Relaxed structures: PtTe5

Films of PtTe5 with (100) faces were cut to different thicknesses. Each has the bulk's composition, and bare surfaces. The in-plane lattice was held at the bulk's, and all atoms relaxed.

The (100) surface of PtTe5 (P2/m), 5.1 Å film, relaxed in r2SCAN:
6
Lattice="4.1294 0 0 0 8.404 0 0 0 15.9622" pbc="T T F"
Te 2.065 0.991 6.577
Te 0 6.002 6.57
Te 2.065 4.131 7.981
Pt 0 8.333 7.981
Te 0 2.261 9.392
Te 2.065 7.272 9.385

The (100) surface of PtTe5 (P2/m), 5.1 Å film, relaxed in PBEsol:
6
Lattice="4.1098 0 0 0 8.0862 0 0 0 15.9622" pbc="T T F"
Te 0 5.757 6.527
Te 2.055 0.996 6.601
Te 2.055 3.975 7.981
Pt 0 8.018 7.981
Te 0 2.193 9.435
Te 2.055 6.954 9.361

The (100) surface of PtTe5 (P2/m), 10.2 Å film, relaxed in r2SCAN:
12
Lattice="4.1294 0 0 0 8.404 0 0 0 21.0569" pbc="T T F"
Te 2.065 0.215 6.346
Te 0 5.862 6.533
Te 2.065 4.097 7.747
Pt 0 8.092 8.005
Te 0 2.122 9.095
Te 2.065 7.218 9.575
Te 2.065 0.974 11.482
Te 0 6.07 11.962
Pt 0 0.1 13.052
Te 2.065 4.095 13.31
Te 0 2.33 14.524
Te 2.065 7.977 14.711

The (100) surface of PtTe5 (P2/m), 10.2 Å film, relaxed in PBEsol:
12
Lattice="4.1098 0 0 0 8.0862 0 0 0 21.0569" pbc="T T F"
Te 2.055 0.38 6.438
Te 0 5.715 6.509
Te 2.055 3.965 7.77
Pt 0 7.87 8.05
Te 0 2.143 9.252
Te 2.055 6.905 9.554
Te 2.055 0.978 11.503
Te 0 5.739 11.805
Pt 0 0.013 13.007
Te 2.055 3.917 13.287
Te 0 2.167 14.548
Te 2.055 7.503 14.619

The (100) surface of PtTe5 (P2/m), 15.3 Å film, relaxed in r2SCAN:
18
Lattice="4.1294 0 0 0 8.404 0 0 0 26.1516" pbc="T T F"
Te 2.065 0.194 6.26
Te 0 5.805 6.5
Te 2.065 4.044 7.756
Pt 0 8.077 7.935
Te 0 2.094 9.103
Te 2.065 7.205 9.452
Te 2.065 0.8 11.505
Te 0 5.884 11.812
Te 2.065 4.061 13.076
Pt 0 8.263 13.076
Te 0 2.238 14.34
Te 2.065 7.321 14.647
Te 2.065 0.917 16.699
Te 0 6.027 17.049
Pt 0 0.044 18.217
Te 2.065 4.077 18.396
Te 0 2.316 19.652
Te 2.065 7.928 19.892

The (100) surface of PtTe5 (P2/m), 15.3 Å film, relaxed in PBEsol:
18
Lattice="4.1098 0 0 0 8.0862 0 0 0 26.1516" pbc="T T F"
Te 2.055 0.377 6.409
Te 0 5.683 6.513
Te 2.055 3.935 7.797
Pt 0 7.859 8.034
Te 0 2.125 9.295
Te 2.055 6.901 9.493
Te 2.055 0.857 11.548
Te 0 5.652 11.727
Te 2.055 3.907 13.076
Pt 0 7.95 13.076
Te 0 2.163 14.424
Te 2.055 6.958 14.604
Te 2.055 0.914 16.659
Te 0 5.689 16.857
Pt 0 8.042 18.118
Te 2.055 3.879 18.355
Te 0 2.131 19.638
Te 2.055 7.437 19.742

The (100) surface of PtTe5 (P2/m), 20.4 Å film, relaxed in r2SCAN:
24
Lattice="4.1294 0 0 0 8.404 0 0 0 31.2464" pbc="T T F"
Te 2.065 0.214 6.217
Te 0 5.828 6.449
Te 2.065 4.073 7.699
Pt 0 8.094 7.892
Te 0 2.105 9.072
Te 2.065 7.214 9.404
Te 2.065 0.831 11.436
Te 0 5.871 11.749
Te 2.065 4.039 13.044
Pt 0 8.274 13.004
Te 0 2.231 14.314
Te 2.065 7.332 14.514
Te 2.065 0.718 16.732
Te 0 5.82 16.933
Te 2.065 4.012 18.202
Pt 0 8.181 18.242
Te 0 2.18 19.497
Te 2.065 7.22 19.811
Te 2.065 0.837 21.842
Te 0 5.946 22.174
Pt 0 8.361 23.354
Te 2.065 3.978 23.548
Te 0 2.223 24.797
Te 2.065 7.837 25.029

The (100) surface of PtTe5 (P2/m), 20.4 Å film, relaxed in PBEsol:
24
Lattice="4.1098 0 0 0 8.0862 0 0 0 31.2464" pbc="T T F"
Te 2.055 0.353 6.406
Te 0 5.667 6.504
Te 2.055 3.933 7.791
Pt 0 7.84 8.032
Te 0 2.106 9.294
Te 2.055 6.882 9.494
Te 2.055 0.862 11.529
Te 0 5.623 11.718
Te 2.055 3.884 13.101
Pt 0 7.942 13.057
Te 0 2.136 14.452
Te 2.055 6.965 14.539
Te 2.055 0.781 16.708
Te 0 5.611 16.795
Te 2.055 3.862 18.145
Pt 0 7.89 18.19
Te 0 2.123 19.528
Te 2.055 6.884 19.717
Te 2.055 0.864 21.752
Te 0 5.641 21.952
Pt 0 7.993 23.215
Te 2.055 3.813 23.455
Te 0 2.079 24.742
Te 2.055 7.393 24.84
